ZrMo2S8 (C2/m)

ZrMo2S8 was derived from ZrMo2O8 (C2/m) by replacing O by S.

r2SCAN+D3(BJ): meta-GGA DFT (VASP), gave the structure
rev-vdW-DF2: plane-wave DFT (VASP), relaxed for itself

Computing times, on virtual CPUs of a shared Intel Xeon server
Method | k-points | One run
r2SCAN+D3(BJ) (VASP) | 5×5×5 | not given
r2SCAN+D3(BJ) (GPAW) | 5×5×5 | 8.8 min on 8 CPUs
rev-vdW-DF2 (VASP) | 5×5×5 | not given
HLE17 (VASP) | 5×5×5 | not given
PBEsol+DMFT (w2dynamics) | 6×6×6 | not given
One run is the wall time to compute the 11-atom cell from scratch, at fixed geometry with those k-points, plus any analysis of its bands, orbitals and charges, which differs between methods. DMFT's k-points and times are for primitive cells, which can have fewer atoms, and one run covers its bands and all the iterations of its loop.

A machine-learned potential finds that this structure, once disturbed, distorts and gains at least 71 meV per atom. The formation energy's elemental references include the S8 molecule. The density of states is a broadened average over interpolated bands, and can be 20% or more from the value at the Fermi level itself.

The crystal is monoclinic (C2/m). Its primitive cell in extended XYZ format, in Å:
11
Lattice="5.448 -3.7208 -0.1171 5.448 3.7208 -0.1171 -0.362 0 6.1622" pbc="T T T"
S 1.512 0 2.043
S 9.022 0 3.885
S 4.086 0 4.139
S 6.448 0 1.788
S 6.558 -1.951 5.006
S 3.976 1.951 0.922
S 3.976 -1.951 0.922
S 6.558 1.951 5.006
Zr 0 0 0
Mo 3.735 0 2.006
Mo 6.799 0 3.922

Formation energy (eV/atom): r2SCAN+D3(BJ) gives −0.696, rev-vdW-DF2 gives −0.642
Volume per atom (Å³): r2SCAN+D3(BJ) gives 22.68, rev-vdW-DF2 gives 22.29
Density of states within 0.4 eV of E_F (states/eV per atom): r2SCAN+D3(BJ) gives 0.17, rev-vdW-DF2 gives 0.31

It has no band gap in r2SCAN+D3(BJ), and the states at the Fermi level are mainly S p and Mo d. Dynamical mean-field theory (PBEsol+DMFT in w2dynamics; U = 3.2 eV and J = 0.53 eV on Mo d; a static U of 3 eV on S p) describes the paramagnet at 600 K. Such results depend on U and J, and some true Mott insulators stay metals. The paramagnet is a Fermi liquid. It has a mass enhancement of 1.0 and no large unscreened d moment.